Relaxed structures: Cr3Ga

The amount of Hg in Cr3Ga was varied, by putting it in place of one Ga atom in cells of 32 and 16 atoms. In each cell the atoms and the lattice relaxed.

Hg substituting for Ga in Cr3Ga (Pm-3n), 12.5% Hg, relaxed in PBEsol (GPAW):
{"group": "Im-3", "cell": {"a": 9.141}, "sites": [["Cr", "24g", 0, 0.2506, 0.3745], ["Cr", "24g", 0, 0.2565, 0.1284], ["Ga", "6b", 0, 0, 0.5], ["Ga", "8c", 0.25, 0.25, 0.25], ["Hg", "2a", 0, 0, 0]]}

Hg substituting for Ga in Cr3Ga (Pm-3n), 25% Hg, relaxed in PBEsol (GPAW):
{"group": "Fm-3", "cell": {"a": 9.199}, "sites": [["Cr", "48h", 0, 0.132, 0.2556], ["Ga", "4b", 0, 0, 0.5], ["Ga", "8c", 0.25, 0.25, 0.25], ["Hg", "4a", 0, 0, 0]]}
